Relaxed structures: WMo3Se8

In WMo3Se8, every Se atom was replaced by S or Te. Each began in the structure of WMo3Se8, and the atoms and the lattice relaxed within its symmetry.

WMo3S8 (Pmm2), held on the lattice of WMo3Se8, relaxed in rev-vdW-DF2 (Quantum ESPRESSO):
{"group": "Pmm2", "cell": {"a": 3.302, "b": 13.079, "c": 5.72}, "sites": [["Mo", "1a", 0, 0, 0.3337], ["Mo", "1c", 0.5, 0, 0.8337], ["Mo", "1d", 0.5, 0.5, 0.1676], ["S", "2g", 0, 0.1171, 0.667], ["S", "2g", 0, 0.3826, 0.3339], ["S", "2h", 0.5, 0.1171, 0.167], ["S", "2h", 0.5, 0.3828, 0.8321], ["W", "1b", 0, 0.5, 0.665]]}
